Relaxed structures: HfZrTi2N4

A uniaxial stress strained HfZrTi2N4 along [010]. Positive strain is tensile. Indices refer to the conventional cell of the ordered crystal (Cm). The atoms and the rest of the lattice relaxed, so that the only stress is the imposed one.

HfZrTi2N4 (Cm), -1.5% uniaxial strain along [010], relaxed in PBEsol (VASP):
{"group": "Cm", "cell": {"a": 10.32, "b": 3.052, "c": 5.398, "beta": 100.12}, "sites": [["Hf", "2a", 0.2492, 0.5, 0.2437], ["N", "2a", 0.1261, 0.5, 0.8792], ["N", "2a", 0.1278, 0, 0.3721], ["N", "2a", 0.3687, 0.5, 0.6345], ["N", "2a", 0.3772, 0, 0.1147], ["Ti", "2a", 0.2544, 0, 0.7567], ["Ti", "2a", 0.495, 0.5, 0.9917], ["Zr", "2a", 0.0016, 0.5, 0.5074]]}

HfZrTi2N4 (Cm), +1.5% uniaxial strain along [010], relaxed in PBEsol (VASP):
{"group": "Cm", "cell": {"a": 10.219, "b": 3.145, "c": 5.361, "beta": 99.75}, "sites": [["Hf", "2a", 0.2494, 0.5, 0.2441], ["N", "2a", 0.126, 0.5, 0.8791], ["N", "2a", 0.1278, 0, 0.3722], ["N", "2a", 0.3697, 0.5, 0.6348], ["N", "2a", 0.3761, 0, 0.1144], ["Ti", "2a", 0.2544, 0, 0.7556], ["Ti", "2a", 0.4954, 0.5, 0.9931], ["Zr", "2a", 0.0012, 0.5, 0.5068]]}

HfZrTi2N4 (Cm), +3% uniaxial strain along [010], relaxed in PBEsol (VASP):
{"group": "Cm", "cell": {"a": 10.174, "b": 3.192, "c": 5.343, "beta": 99.6}, "sites": [["Hf", "2a", 0.2495, 0.5, 0.2444], ["N", "2a", 0.1259, 0.5, 0.879], ["N", "2a", 0.1278, 0, 0.3722], ["N", "2a", 0.3703, 0.5, 0.6349], ["N", "2a", 0.3756, 0, 0.1142], ["Ti", "2a", 0.2543, 0, 0.7551], ["Ti", "2a", 0.4956, 0.5, 0.9937], ["Zr", "2a", 0.001, 0.5, 0.5065]]}

HfZrTi2N4 (Cm), +3% uniaxial strain along [010], other dimensions held, relaxed in PBEsol (VASP):
{"group": "Cm", "cell": {"a": 10.267, "b": 3.192, "c": 5.38, "beta": 99.92}, "sites": [["Hf", "2a", 0.2491, 0.5, 0.244], ["N", "2a", 0.1259, 0.5, 0.879], ["N", "2a", 0.1279, 0, 0.3722], ["N", "2a", 0.3704, 0.5, 0.6343], ["N", "2a", 0.3753, 0, 0.1149], ["Ti", "2a", 0.2555, 0, 0.7553], ["Ti", "2a", 0.4945, 0.5, 0.9935], ["Zr", "2a", 0.0013, 0.5, 0.5068]]}
